Relaxed structures: AgSe

In AgSe, one Ag atom in 16 was replaced by Li or Cd. All runs used one cell of 32 atoms, in which the atoms and the lattice relaxed.

Li substituting for Ag in AgSe (F-43m), 1 in 16, relaxed in PBE:
{"group": "I-43m", "cell": {"a": 11.905}, "sites": [["Ag", "6b", 0, 0, 0.5], ["Ag", "24g", 0.002, 0.2475, 0.2475], ["Li", "2a", 0, 0, 0], ["Se", "8c", 0.1251, 0.1251, 0.8749], ["Se", "24g", 0.1233, 0.3746, 0.6254]]}

Cd substituting for Ag in AgSe (F-43m), 1 in 16, relaxed in PBE:
{"group": "I-43m", "cell": {"a": 11.957}, "sites": [["Ag", "6b", 0, 0, 0.5], ["Ag", "24g", 0.0035, 0.2503, 0.2503], ["Cd", "2a", 0, 0, 0], ["Se", "8c", 0.1291, 0.1291, 0.8709], ["Se", "24g", 0.1235, 0.3752, 0.6248]]}
